Orthorhombic Ga5PAs4 from first principles

The starting structure is that of GaAs (F-43m), with 1/5 of the As replaced by P in one ordered arrangement.

We optimised the atoms and lattice with plane-wave r2SCAN in VASP, keeping the symmetry. We then ran the hybrid HSE06@PBE (GPAW) on the result. For comparison we relaxed it with PBEsol (VASP).

Computing times, on virtual CPUs of a shared Intel Xeon server
Method | k-points | One run
r2SCAN (VASP) | 6×6×6 | not given
PBEsol (VASP) | 6×6×6 | not given
HSE06@PBE (GPAW) | 3×3×3 | 3.6 min on 2 CPUs
One run is the wall time to compute the 10-atom cell from scratch, at fixed geometry with those k-points, plus any analysis of its bands, orbitals and charges, which differs between methods.

The formation energy's elemental references include orthorhombic P.

Property | r2SCAN | HSE06@PBE | PBEsol
Band gap (eV) | 1.18 | 1.50 | 0.66
Formation energy (eV/atom) | −0.467 | n/a | −0.329
Volume per atom (Å³) | 22.22 | n/a | 22.13
Bulk modulus (GPa) | n/a | n/a | 72

In r2SCAN the gap is direct; the valence edge is mainly As p; the conduction edge is mainly Ga s and As s.

The measured band gap is 1.62 eV at 300 K (quoted by Dudarev, 2023; one of 2 reports; on samples of about this composition whose sites are disordered), while HSE06@PBE gives 1.50 eV.

At 0 K, PBEsol finds no imaginary vibration at the zone centre.

The crystal is orthorhombic (Imm2). Its primitive cell in extended XYZ format, in Å:
10
Lattice="-3.9787 0 0 0 0 -5.6172 1.9893 -9.9404 -2.8086" pbc="T T T"
P -1.989 0 -4.213
Ga 0 0 -5.543
Ga -1.989 -1.919 -2.827
Ga 0 -3.98 -5.635
Ga -1.989 -5.96 -2.827
Ga 0 -8.021 -5.636
As 0 -1.959 -1.402
As -1.989 -3.946 -4.216
As 0 -5.995 -7.024
As -1.989 -7.982 -4.21